Relaxed structures: KCuSe

In KCuSe, every K atom was replaced by Na or Rb. Each began in the structure of KCuSe, and the atoms and the lattice relaxed within its symmetry.

KCuSe (P63/mmc), relaxed in HSE06 (VASP):
{"group": "P6_3/mmc", "cell": {"a": 4.201, "c": 9.72}, "sites": [["Cu", "2c", "1/3", "2/3", 0.25], ["K", "2a", 0, 0, 0], ["Se", "2d", "1/3", "2/3", 0.75]]}

KCuSe (P63/mmc), relaxed in OFR2 (VASP):
{"group": "P6_3/mmc", "cell": {"a": 4.127, "c": 9.547}, "sites": [["Cu", "2c", "1/3", "2/3", 0.25], ["K", "2a", 0, 0, 0], ["Se", "2d", "1/3", "2/3", 0.75]]}

KCuSe (P63/mmc), relaxed in HSE12 (VASP):
{"group": "P6_3/mmc", "cell": {"a": 4.2, "c": 9.67}, "sites": [["Cu", "2c", "1/3", "2/3", 0.25], ["K", "2a", 0, 0, 0], ["Se", "2d", "1/3", "2/3", 0.75]]}

NaCuSe (P63/mmc), relaxed in OFR2 (VASP):
{"group": "P6_3/mmc", "cell": {"a": 4.076, "c": 8.115}, "sites": [["Cu", "2c", "1/3", "2/3", 0.25], ["Na", "2a", 0, 0, 0], ["Se", "2d", "1/3", "2/3", 0.75]]}

NaCuSe (P63/mmc), relaxed in HSE12 (VASP):
{"group": "P6_3/mmc", "cell": {"a": 4.14, "c": 8.205}, "sites": [["Cu", "2c", "1/3", "2/3", 0.25], ["Na", "2a", 0, 0, 0], ["Se", "2d", "1/3", "2/3", 0.75]]}

RbCuSe (P63/mmc), relaxed in OFR2 (VASP):
{"group": "P6_3/mmc", "cell": {"a": 4.152, "c": 10.207}, "sites": [["Cu", "2c", "1/3", "2/3", 0.25], ["Rb", "2a", 0, 0, 0], ["Se", "2d", "1/3", "2/3", 0.75]]}

RbCuSe (P63/mmc), relaxed in HSE12 (VASP):
{"group": "P6_3/mmc", "cell": {"a": 4.218, "c": 10.241}, "sites": [["Cu", "2c", "1/3", "2/3", 0.25], ["Rb", "2a", 0, 0, 0], ["Se", "2d", "1/3", "2/3", 0.75]]}

RbCuSe (P63/mmc), held on the lattice of KCuSe, relaxed in HSE06 (VASP):
{"group": "P6_3/mmc", "cell": {"a": 4.201, "c": 9.721}, "sites": [["Cu", "2c", "1/3", "2/3", 0.25], ["Rb", "2a", 0, 0, 0], ["Se", "2d", "1/3", "2/3", 0.75]]}

RbCuSe (P63/mmc), held on the lattice of KCuSe, relaxed in PBEsol (VASP):
{"group": "P6_3/mmc", "cell": {"a": 4.122, "c": 9.639}, "sites": [["Cu", "2c", "1/3", "2/3", 0.25], ["Rb", "2a", 0, 0, 0], ["Se", "2d", "1/3", "2/3", 0.75]]}

RbCuSe (P63/mmc), held on the lattice of KCuSe, relaxed in r2SCAN (VASP):
{"group": "P6_3/mmc", "cell": {"a": 4.158, "c": 9.654}, "sites": [["Cu", "2c", "1/3", "2/3", 0.25], ["Rb", "2a", 0, 0, 0], ["Se", "2d", "1/3", "2/3", 0.75]]}

RbCuSe (P63/mmc), held on the lattice of KCuSe, relaxed in OFR2 (VASP):
{"group": "P6_3/mmc", "cell": {"a": 4.127, "c": 9.548}, "sites": [["Cu", "2c", "1/3", "2/3", 0.25], ["Rb", "2a", 0, 0, 0], ["Se", "2d", "1/3", "2/3", 0.75]]}

RbCuSe (P63/mmc), held on the lattice of KCuSe, relaxed in HSE12 (VASP):
{"group": "P6_3/mmc", "cell": {"a": 4.2, "c": 9.672}, "sites": [["Cu", "2c", "1/3", "2/3", 0.25], ["Rb", "2a", 0, 0, 0], ["Se", "2d", "1/3", "2/3", 0.75]]}
